Relaxed structures: ZrPtSi2

In ZrPtSi2, every Pt atom was replaced by Ru or Pd. Each began in the structure of ZrPtSi2, and the atoms and the lattice relaxed within its symmetry.

ZrPtSi2 (Pmc21), relaxed in PW91 (VASP):
{"group": "Pmc2_1", "cell": {"a": 3.143, "b": 6.946, "c": 6.18}, "sites": [["Pt", "2a", 0, 0.0692, 0.5068], ["Si", "2a", 0, 0.2639, 0.1703], ["Si", "2b", 0.5, 0.1728, 0.8261], ["Zr", "2b", 0.5, 0.4471, 0.4968]]}

ZrPtSi2 (Pmc21), relaxed in PBE (CP2K):
{"group": "Pmc2_1", "cell": {"a": 3.126, "b": 6.934, "c": 6.182}, "sites": [["Pt", "2a", 0, 0.0696, 0.5071], ["Si", "2a", 0, 0.2636, 0.1701], ["Si", "2b", 0.5, 0.1729, 0.8259], ["Zr", "2b", 0.5, 0.4467, 0.4968]]}

ZrRuSi2 (Pmc21), relaxed in PW91 (VASP):
{"group": "Pmc2_1", "cell": {"a": 3.085, "b": 7.1, "c": 5.879}, "sites": [["Ru", "2a", 0, 0.0638, 0.5076], ["Si", "2a", 0, 0.2586, 0.1697], ["Si", "2b", 0.5, 0.1644, 0.8234], ["Zr", "2b", 0.5, 0.4399, 0.4993]]}

ZrRuSi2 (Pmc21), relaxed in PBE (CP2K):
{"group": "Pmc2_1", "cell": {"a": 3.085, "b": 7.09, "c": 5.872}, "sites": [["Ru", "2a", 0, 0.064, 0.5077], ["Si", "2a", 0, 0.2589, 0.1694], ["Si", "2b", 0.5, 0.1645, 0.8236], ["Zr", "2b", 0.5, 0.4398, 0.4992]]}

ZrPdSi2 (Pmc21), unstable to distortion according to a learned potential, relaxed in PBEsol (Quantum ESPRESSO):
{"group": "Pmc2_1", "cell": {"a": 2.974, "b": 7.048, "c": 6.099}, "sites": [["Pd", "2a", 0, 0.0659, 0.5073], ["Si", "2a", 0, 0.26, 0.1705], ["Si", "2b", 0.5, 0.181, 0.8276], ["Zr", "2b", 0.5, 0.4464, 0.4946]]}

ZrPdSi2 (Pmc21), unstable to distortion according to a learned potential, relaxed in PW91 (VASP):
{"group": "Pmc2_1", "cell": {"a": 3.045, "b": 7.106, "c": 6.15}, "sites": [["Pd", "2a", 0, 0.0643, 0.5065], ["Si", "2a", 0, 0.2622, 0.1701], ["Si", "2b", 0.5, 0.1806, 0.8286], ["Zr", "2b", 0.5, 0.4455, 0.4948]]}

ZrPdSi2 (Pmc21), unstable to distortion according to a learned potential, relaxed in PBE (CP2K):
{"group": "Pmc2_1", "cell": {"a": 3.043, "b": 7.092, "c": 6.15}, "sites": [["Pd", "2a", 0, 0.0649, 0.5068], ["Si", "2a", 0, 0.2625, 0.17], ["Si", "2b", 0.5, 0.1808, 0.8283], ["Zr", "2b", 0.5, 0.4453, 0.4948]]}
